Crystal record: NiPt7Sn (Imm2)

NiPt7Sn was derived from Pd8Sn (I4/mmm) by replacing 87.5% of the Pd by Pt in an ordered pattern, then replacing Pd by Ni.

How was it computed?
The geometry is from PBEsol (VASP, 450 eV cutoff) under symmetry constraints. Values from the machine-learned potential MACE-MPA-0 follow a separate relaxation.

Computing times, on virtual CPUs of a shared Intel Xeon server
Method | k-points | One run
PBEsol (VASP) | 9×9×9 | 3.6 min on 16 CPUs
MACE-MPA-0 | n/a | under 1 s on 1 CPU
One run is the wall time to compute the 9-atom cell from scratch, at fixed geometry with those k-points, plus any analysis of its bands, orbitals and charges, which differs between methods.

The density of states is a broadened average over interpolated bands, and can be 20% or more from the value at the Fermi level itself. The spins were started parallel, and another order may lie lower.

Where are the atoms?
The crystal is orthorhombic (Imm2). Its primitive cell in JSON:
{"lattice_angstrom": [[-4.1299, 4.1789, 1.9568], [4.1299, -4.1789, 1.9568], [4.1299, 4.1789, -1.9568]], "species": ["Pt", "Pt", "Pt", "Pt", "Pt", "Pt", "Pt", "Ni", "Sn"], "fractional": [[0.3367, 0.3301, 0.6668], [0.6709, 0.6675, 0.3384], [0.3291, 0.6675, 0.9966], [0.6633, 0.3301, 0.9934], [0.0, 0.3376, 0.3376], [0.338, 0.0036, 0.3416], [0.662, 0.0036, 0.6657], [0.0, 0.663, 0.663], [0.0, 0.9969, 0.9969]]}

What does the calculation predict?
Property | Method and value
Formation energy (eV/atom) | PBEsol gives −0.160, MACE-MPA-0 gives −0.156
Spin moment per atom (μB) | PBEsol gives 0.05
Volume per atom (Å³) | PBEsol gives 15.01, MACE-MPA-0 gives 15.66
Bulk modulus (GPa) | MACE-MPA-0 gives 219
Density of states at E_F (states/eV per atom) | PBEsol gives 1.09

It has no band gap in PBEsol, and the states at the Fermi level are mainly Pt d and Ni d.

What is known of its stability?
At 0 K, MACE-MPA-0 finds no imaginary vibration in a supercell of 72 atoms.